Relaxed structures: MnFePd6

Biaxial strain was applied to MnFePd6 in the (001) plane. Positive strain is tensile. The atoms and the rest of the lattice relaxed, so that the only stress is the imposed one.

MnFePd6 (P4/mmm), -1.5% biaxial strain in the (001) plane, spin-polarized, relaxed in PBEsol (VASP):
{"group": "P4/mmm", "cell": {"a": 5.345, "c": 3.91}, "sites": [["Fe", "1c", 0.5, 0.5, 0], ["Mn", "1a", 0, 0, 0], ["Pd", "2f", 0, 0.5, 0], ["Pd", "4k", 0.2518, 0.2518, 0.5]]}

MnFePd6 (P4/mmm), -0.75% biaxial strain in the (001) plane, spin-polarized, relaxed in PBEsol (VASP):
{"group": "P4/mmm", "cell": {"a": 5.385, "c": 3.874}, "sites": [["Fe", "1c", 0.5, 0.5, 0], ["Mn", "1a", 0, 0, 0], ["Pd", "2f", 0, 0.5, 0], ["Pd", "4k", 0.252, 0.252, 0.5]]}

MnFePd6 (P4/mmm), +0.75% biaxial strain in the (001) plane, spin-polarized, relaxed in PBEsol (VASP):
{"group": "P4/mmm", "cell": {"a": 5.467, "c": 3.801}, "sites": [["Fe", "1c", 0.5, 0.5, 0], ["Mn", "1a", 0, 0, 0], ["Pd", "2f", 0, 0.5, 0], ["Pd", "4k", 0.2524, 0.2524, 0.5]]}

MnFePd6 (P4/mmm), +1.5% biaxial strain in the (001) plane, spin-polarized, relaxed in PBEsol (VASP):
{"group": "P4/mmm", "cell": {"a": 5.507, "c": 3.764}, "sites": [["Fe", "1c", 0.5, 0.5, 0], ["Mn", "1a", 0, 0, 0], ["Pd", "2f", 0, 0.5, 0], ["Pd", "4k", 0.2526, 0.2526, 0.5]]}

MnFePd6 (P4/mmm), +1.5% biaxial strain in the (001) plane, other dimensions held, spin-polarized, relaxed in PBEsol (VASP):
{"group": "P4/mmm", "cell": {"a": 5.507, "c": 3.837}, "sites": [["Fe", "1c", 0.5, 0.5, 0], ["Mn", "1a", 0, 0, 0], ["Pd", "2f", 0, 0.5, 0], ["Pd", "4k", 0.2526, 0.2526, 0.5]]}
